Computed properties of Cd4LaZn (Pmma)

Cd4LaZn was modelled from Mg4LaZn (Pmma) by replacing Mg by Cd.

Method
VASP relaxed the cell in PBEsol, with PBE PAW potentials (Zn, Cd, La), a 450 eV cutoff, Gaussian smearing of 0.1 eV. That geometry also served for r2SCAN (GPAW). A copy was also relaxed with the machine-learned potential PET-OMAD-S.

Computing times, on virtual CPUs of a shared Intel Xeon server
Method | k-points | One run
PBEsol (VASP) | 4×7×4 | not given
r2SCAN (GPAW) | 4×7×4 | 28 min on 8 CPUs
PET-OMAD-S | n/a | under 1 s on 1 CPU
One run is the wall time to compute the 12-atom cell from scratch, at fixed geometry with those k-points, plus any analysis of its bands, orbitals and charges, which differs between methods.

A machine-learned potential finds that this structure, once disturbed, distorts and gains at least 5 meV per atom. The density of states is a broadened average over interpolated bands, and can be 20% or more from the value at the Fermi level itself.

Structure
The crystal is orthorhombic (Pmma). Its primitive cell in JSON:
{"lattice_angstrom": [[7.8508, 0.0, 0.0], [0.0, 4.448, 0.0], [0.0, 0.0, 7.6587]], "species": ["Cd", "Cd", "Cd", "Cd", "Cd", "Cd", "Cd", "Cd", "Zn", "Zn", "La", "La"], "fractional": [[0.0, 0.0, 0.0], [0.5, 0.0, 0.0], [0.25, 0.5, 0.0625], [0.75, 0.5, 0.9375], [0.0588, 0.5, 0.6861], [0.9412, 0.5, 0.3139], [0.4412, 0.5, 0.6861], [0.5588, 0.5, 0.3139], [0.25, 0.0, 0.7718], [0.75, 0.0, 0.2282], [0.25, 0.0, 0.3768], [0.75, 0.0, 0.6232]]}

Stability
At 0 K, PET-OMAD-S finds no imaginary vibration in a supercell of 24 atoms.

Properties
Property | Method and value
Formation energy (eV/atom) | PBEsol gives −0.236, PET-OMAD-S gives −0.204
Volume per atom (Å³) | PBEsol gives 22.29, PET-OMAD-S gives 22.45
Bulk modulus (GPa) | PET-OMAD-S gives 60
Density of states within 0.4 eV of E_F (states/eV per atom) | PBEsol gives 0.40, r2SCAN gives 0.36

It has no band gap in PBEsol.